Monoclinic NaLiTiCrSe4 from first principles

NaLiTiCrSe4 was modelled from Na2TiCrSe4 (P2/m) by making a 2 + 2 superlattice of Na and Li (010) planes ({11-20} on the underlying hexagonal axes). The last r2SCAN run on this cell left a force of 0.07 eV/Å, so it isn't at rest in the electronic state that this run found.

How was it computed?
Structure relaxed by r2SCAN in the program VASP. Relaxed separately: PBEsol (GPAW).

Computing times, on virtual CPUs of a shared Intel Xeon server
Method | k-points | One run
r2SCAN (VASP) | 5×5×4 | not given
r2SCAN (GPAW) | 5×5×4 | 19 min on 8 CPUs
PBEsol (GPAW) | 5×5×4 | 4.5 min on 8 CPUs
LAK (VASP) | 5×5×4 | not given
PBEsol+DMFT (w2dynamics) | 6×6×4 | not given
One run is the wall time to compute the 16-atom cell from scratch, at fixed geometry with those k-points, plus any analysis of its bands, orbitals and charges, which differs between methods. DMFT's k-points and times are for primitive cells, which can have fewer atoms, and one run covers its bands and all the iterations of its loop.

r2SCAN tends to overstate a metal's moments. The density of states is a broadened average over interpolated bands, and can be 20% or more from the value at the Fermi level itself. Bulk NaLiTiCrSe4 (2 + 2 superlattice) was computed with parallel spins. At its relaxed geometry under PBEsol, the lower of two antiparallel starts ends within 15 meV per magnetic atom, so the true order is left open.

Where are the atoms?
Monoclinic, P2 (No. 3), with a = 6.540 Å, b = 7.501 Å, c = 6.891 Å, β = 108.2°
Li 1a (0, 0.003, 0), 1c (1/2, 0.246, 0)
Na 1a (0, 0.501, 0), 1c (1/2, 0.748, 0)
Ti 1d (1/2, 0.002, 1/2), 1d (1/2, 0.499, 1/2)
Cr 1b (0, 0.248, 1/2), 1b (0, 0.752, 1/2)
Se 2e (0.235, 0.005, 0.720), 2e (0.238, 0.495, 0.713), 2e (0.258, 0.246, 0.277), 2e (0.254, 0.755, 0.283)

What is known of its stability?
At 0 K, the machine-learned potential MACE-MPA-0 finds no imaginary vibration in a supercell of 32 atoms.

What does the calculation predict?
Property | r2SCAN | PBEsol
Formation energy (eV/atom) | −1.236 | n/a
Spin moment per atom (μB) | 0.50 | 0.49
Volume per atom (Å³) | 20.07 | 19.45
Density of states within 0.4 eV of E_F (states/eV per atom) | 0.28 | 0.45

It has no band gap in r2SCAN, and the states at the Fermi level are mainly Ti d. With 7×6×6 k-points in place of 5×5×4, r2SCAN gives a density of states within 0.4 eV of E_F of 0.34 states/eV per atom. r2SCAN-L in the program VASP has no result, as it failed a test of convergence. The hybrid HSE06 in the program VASP has no result, as it failed a test of convergence. Dynamical mean-field theory (PBEsol+DMFT in w2dynamics; U = 4.5 eV and J = 0.7 eV on Cr d; U = 3.7 eV and J = 0.57 eV on Ti d; a static U of 3 eV on Se p) describes the paramagnet at 600 K. Such results depend on U and J, and some true Mott insulators stay metals. The paramagnet is a bad metal, in which d electrons of Cr scatter too strongly to form quasiparticles, so it has no mass enhancement. It has unscreened d moments of up to 3.6 μB.